Relaxed structures: FeS6F2

In FeS6F2, the spins of the Fe atoms were started parallel, alternating in sign from one plane of Fe to the next, or absent. Indices refer to the conventional cell of the ordered crystal (P-1). The atoms, the lattice and the sizes of the moments relaxed in each state.

FeS6F2 (P-1), spins ferromagnetic, relaxed in rev-vdW-DF2 (VASP):
{"group": "P-1", "cell": {"a": 3.686, "b": 6.723, "c": 7.008, "alpha": 77.04, "beta": 84.13, "gamma": 84.21}, "sites": [["F", "2i", 0.4264, 0.8457, 0.9251], ["Fe", "1a", 0, 0, 0], ["S", "2i", 0.0565, 0.7584, 0.5718], ["S", "2i", 0.1447, 0.2639, 0.6953], ["S", "2i", 0.1711, 0.4825, 0.2323]]}

FeS6F2 (P-1), spins alternating (001) planes, relaxed in r2SCAN+rVV10 (VASP):
{"group": "P-1", "cell": {"a": 3.652, "b": 6.684, "c": 6.975, "alpha": 77.61, "beta": 84.48, "gamma": 84.34}, "sites": [["F", "2i", 0.4338, 0.8456, 0.9281], ["Fe", "1a", 0, 0, 0], ["S", "2i", 0.0571, 0.757, 0.5737], ["S", "2i", 0.1417, 0.2643, 0.6924], ["S", "2i", 0.1684, 0.4826, 0.2336]]}

FeS6F2 (P-1), spins alternating (001) planes, relaxed in rev-vdW-DF2 (VASP):
{"group": "P-1", "cell": {"a": 3.683, "b": 6.721, "c": 7.006, "alpha": 77.05, "beta": 84.12, "gamma": 84.29}, "sites": [["F", "2i", 0.4265, 0.8454, 0.9256], ["Fe", "1a", 0, 0, 0], ["S", "2i", 0.0573, 0.7585, 0.5718], ["S", "2i", 0.1444, 0.2638, 0.6952], ["S", "2i", 0.171, 0.4826, 0.2324]]}

FeS6F2 (P-1), spins alternating (010) planes, relaxed in r2SCAN+rVV10 (VASP):
{"group": "P-1", "cell": {"a": 3.651, "b": 6.692, "c": 6.971, "alpha": 77.58, "beta": 84.47, "gamma": 84.35}, "sites": [["F", "2i", 0.4336, 0.8463, 0.9272], ["Fe", "1a", 0, 0, 0], ["S", "2i", 0.0571, 0.7569, 0.5733], ["S", "2i", 0.1416, 0.2649, 0.6928], ["S", "2i", 0.1686, 0.4823, 0.2334]]}

FeS6F2 (P-1), spins alternating (010) planes, relaxed in rev-vdW-DF2 (VASP):
{"group": "P-1", "cell": {"a": 3.683, "b": 6.724, "c": 7.007, "alpha": 77.03, "beta": 84.09, "gamma": 84.25}, "sites": [["F", "2i", 0.4268, 0.8454, 0.9256], ["Fe", "1a", 0, 0, 0], ["S", "2i", 0.0569, 0.7584, 0.5717], ["S", "2i", 0.1444, 0.2639, 0.6952], ["S", "2i", 0.1713, 0.4827, 0.2323]]}

FeS6F2 (P-1), spins alternating (100) planes, relaxed in r2SCAN+rVV10 (VASP):
{"group": "P-1", "cell": {"a": 3.646, "b": 6.679, "c": 6.976, "alpha": 77.62, "beta": 84.46, "gamma": 84.51}, "sites": [["F", "2i", 0.4361, 0.8471, 0.9278], ["Fe", "1a", 0, 0, 0], ["S", "2i", 0.0585, 0.7572, 0.5738], ["S", "2i", 0.1404, 0.2642, 0.6923], ["S", "2i", 0.1686, 0.4826, 0.2335]]}

FeS6F2 (P-1), spins alternating (100) planes, relaxed in rev-vdW-DF2 (VASP):
{"group": "P-1", "cell": {"a": 3.668, "b": 6.708, "c": 7.012, "alpha": 77.04, "beta": 84.1, "gamma": 84.62}, "sites": [["F", "2i", 0.4311, 0.8479, 0.9253], ["Fe", "1a", 0, 0, 0], ["S", "2i", 0.0601, 0.7588, 0.5722], ["S", "2i", 0.1422, 0.2632, 0.6951], ["S", "2i", 0.1713, 0.4829, 0.2323]]}

FeS6F2 (P-1), no spin, relaxed in r2SCAN+rVV10 (VASP):
{"group": "P-1", "cell": {"a": 3.422, "b": 6.819, "c": 6.825, "alpha": 107.8, "beta": 90.82, "gamma": 94.11}, "sites": [["F", "2i", 0.4904, 0.8976, 0.1125], ["Fe", "1a", 0, 0, 0], ["S", "2i", 0.1188, 0.4569, 0.7627], ["S", "2i", 0.1232, 0.2789, 0.2701], ["S", "2i", 0.1574, 0.7679, 0.4745]]}

FeS6F2 (P-1), no spin, relaxed in rev-vdW-DF2 (VASP):
{"group": "P-1", "cell": {"a": 3.422, "b": 6.854, "c": 6.873, "alpha": 108.36, "beta": 90.66, "gamma": 94.92}, "sites": [["F", "2i", 0.4887, 0.8985, 0.112], ["Fe", "1a", 0, 0, 0], ["S", "2i", 0.1156, 0.4549, 0.764], ["S", "2i", 0.1287, 0.2778, 0.2675], ["S", "2i", 0.166, 0.7703, 0.4769]]}
